Relaxed structures: Cd3HgS2Se2

In Cd3HgS2Se2, every Cd atom was replaced by Mg, Zn or Pb. Each began in the structure of Cd3HgS2Se2, and the atoms and the lattice relaxed within its symmetry.

Cd3HgS2Se2 (Cm), relaxed in r2SCAN (VASP):
{"group": "Cm", "cell": {"a": 15.733, "b": 4.265, "c": 7.379, "beta": 117.97}, "sites": [["Cd", "2a", 0.0062, 0.5, 0.1625], ["Cd", "2a", 0.2498, 0, 0.5762], ["Cd", "2a", 0.4932, 0.5, 0.6722], ["Hg", "2a", 0.2519, 0.5, 0.0888], ["S", "2a", 0.1908, 0.5, 0.3587], ["S", "2a", 0.435, 0, 0.7712], ["Se", "2a", 0.184, 0, 0.8487], ["Se", "2a", 0.443, 0.5, 0.2755]]}

Mg3HgS2Se2 (Cm), relaxed in PBE (VASP):
{"group": "Cm", "cell": {"a": 15.376, "b": 4.199, "c": 7.245, "beta": 118.11}, "sites": [["Hg", "2a", 0.2538, 0.5, 0.4196], ["Mg", "2a", 0.0079, 0.5, 0.8536], ["Mg", "2a", 0.2498, 0, 0.925], ["Mg", "2a", 0.4885, 0.5, 0.3059], ["S", "2a", 0.1912, 0.5, 0.0146], ["S", "2a", 0.4341, 0, 0.0958], ["Se", "2a", 0.1785, 0, 0.5216], ["Se", "2a", 0.4503, 0.5, 0.6181]]}

Zn3HgS2Se2 (Cm), relaxed in PBE (VASP):
{"group": "Cm", "cell": {"a": 15.026, "b": 4.021, "c": 7.023, "beta": 117.76}, "sites": [["Hg", "2a", 0.2548, 0.5, 0.0917], ["S", "2a", 0.1894, 0.5, 0.3716], ["S", "2a", 0.4334, 0, 0.7722], ["Se", "2a", 0.1745, 0, 0.8227], ["Se", "2a", 0.4521, 0.5, 0.2832], ["Zn", "2a", 0.0094, 0.5, 0.1642], ["Zn", "2a", 0.2506, 0, 0.5777], ["Zn", "2a", 0.4898, 0.5, 0.6707]]}

Pb3HgS2Se2 (Cm), unstable to distortion according to a learned potential, relaxed in PBE (VASP):
{"group": "Cm", "cell": {"a": 15.713, "b": 4.594, "c": 9.244, "beta": 125.78}, "sites": [["Hg", "2a", 0.251, 0, 0.8964], ["Pb", "2a", 0.0176, 0, 0.3464], ["Pb", "2a", 0.0294, 0.5, 0.8813], ["Pb", "2a", 0.2768, 0.5, 0.4623], ["S", "2a", 0.0596, 0.5, 0.2271], ["S", "2a", 0.2966, 0, 0.6631], ["Se", "2a", 0.0285, 0, 0.6843], ["Se", "2a", 0.2864, 0.5, 0.0852]]}

Mg3HgS2Se2 (Cm), held on the lattice of Cd3HgS2Se2, relaxed in r2SCAN (VASP):
{"group": "Cm", "cell": {"a": 15.733, "b": 4.265, "c": 7.379, "beta": 117.97}, "sites": [["Hg", "2a", 0.2475, 0, 0.5831], ["Mg", "2a", 0.0088, 0, 0.6889], ["Mg", "2a", 0.2491, 0.5, 0.0736], ["Mg", "2a", 0.4933, 0, 0.1493], ["S", "2a", 0.0649, 0.5, 0.9019], ["S", "2a", 0.3101, 0, 0.9867], ["Se", "2a", 0.0525, 0, 0.385], ["Se", "2a", 0.3197, 0.5, 0.4774]]}

Mg3HgS2Se2 (Cm), held on the lattice of Cd3HgS2Se2, relaxed in PBE (VASP):
{"group": "Cm", "cell": {"a": 15.887, "b": 4.305, "c": 7.454, "beta": 117.91}, "sites": [["Hg", "2a", 0.2524, 0.5, 0.4171], ["Mg", "2a", 0.007, 0.5, 0.8509], ["Mg", "2a", 0.2509, 0, 0.9269], ["Mg", "2a", 0.4909, 0.5, 0.3102], ["S", "2a", 0.1899, 0.5, 0.0133], ["S", "2a", 0.435, 0, 0.0977], ["Se", "2a", 0.1801, 0, 0.523], ["Se", "2a", 0.4477, 0.5, 0.615]]}
